LuGa4N5 (I4/m)

LuGa4N5 was derived from ScIn4N5 (I4/m; itself made from InN by substitution) by replacing In by Ga, then replacing Sc by Lu.

How was it computed?
The geometry is from r2SCAN (our DFT code, 500 eV cutoff) under symmetry constraints. Single-point runs followed with the hybrid HSE06 (VASP). Values from PBEsol (our DFT code) follow a separate relaxation.

Computing times, on virtual CPUs of a shared Intel Xeon server
Method | k-points | One run
r2SCAN (our DFT code) | 7×7×7 | 2.2 min on 1 CPU
PBEsol (our DFT code) | 7×7×7 | 98 s on 1 CPU
OFR2 (VASP) | 7×7×7 | not given
r2SCAN+D3(BJ)-ATM (our DFT code) | 7×7×7 | 66 s on 1 CPU
HSE06 (VASP) | 4×4×4 | not given
One run is the wall time to compute the 10-atom cell from scratch, at fixed geometry with those k-points, plus any analysis of its bands, orbitals and charges, which differs between methods.

A machine-learned potential finds that this structure, once disturbed, distorts and gains at least 43 meV per atom.

Where are the atoms?
The crystal is tetragonal (I4/m). Its primitive cell in fractional coordinates:
a, b, c = 5.289, 5.289, 5.289 Å; α, β, γ = 100.5°, 100.5°, 129.47°
N 0.684 0.8876 0.5715
N 0.316 0.1124 0.4285
N 0.8876 0.316 0.2036
N 0.5 0.5 0
N 0.1124 0.684 0.7964
Lu 0 0 0
Ga 0.8007 0.5981 0.3988
Ga 0.4019 0.8007 0.2025
Ga 0.5981 0.1993 0.7975
Ga 0.1993 0.4019 0.6012

Lu has 6 N at 2.26 to 2.27 Å; Ga has 6 N at 2.00 to 2.26 Å.

What is known of its stability?
At 0 K, r2SCAN finds it unstable, with imaginary vibration at the zone centre (down to 224i cm⁻¹).

What does the calculation predict?
Property | r2SCAN | HSE06 | PBEsol
Band gap (eV) | 1.59 | 2.43 | 1.07
Formation energy (eV/atom) | −0.500 | n/a | −0.463
Volume per atom (Å³) | 10.33 | n/a | 10.30
Bulk modulus (GPa) | n/a | n/a | 206
Harmonic-mean electron mass (m_e) | 0.268 | n/a | 0.255
Harmonic-mean hole mass (m_e) | 0.45 | n/a | 0.41

In r2SCAN the gap is indirect; the valence edge is mainly N p; the conduction edge is mainly Ga s.